Relaxed structures: IrPd3

Hydrostatic pressure was applied to IrPd3. The atoms and the lattice relaxed at each pressure.

IrPd3 (P-6m2), at 2 GPa, relaxed in LDA (VASP):
{"group": "P-6m2", "cell": {"a": 2.703, "c": 17.746}, "sites": [["Ir", "2g", 0, 0, 0.3754], ["Pd", "1e", "2/3", "1/3", 0], ["Pd", "1f", "2/3", "1/3", 0.5], ["Pd", "2g", 0, 0, 0.1258], ["Pd", "2h", "1/3", "2/3", 0.2521]]}

IrPd3 (P-6m2), at 4 GPa, relaxed in LDA (VASP):
{"group": "P-6m2", "cell": {"a": 2.697, "c": 17.698}, "sites": [["Ir", "2g", 0, 0, 0.3753], ["Pd", "1e", "2/3", "1/3", 0], ["Pd", "1f", "2/3", "1/3", 0.5], ["Pd", "2g", 0, 0, 0.1257], ["Pd", "2h", "1/3", "2/3", 0.2519]]}

IrPd3 (P-6m2), at 6 GPa, relaxed in LDA (VASP):
{"group": "P-6m2", "cell": {"a": 2.691, "c": 17.654}, "sites": [["Ir", "2g", 0, 0, 0.3752], ["Pd", "1e", "2/3", "1/3", 0], ["Pd", "1f", "2/3", "1/3", 0.5], ["Pd", "2g", 0, 0, 0.1256], ["Pd", "2h", "1/3", "2/3", 0.2517]]}
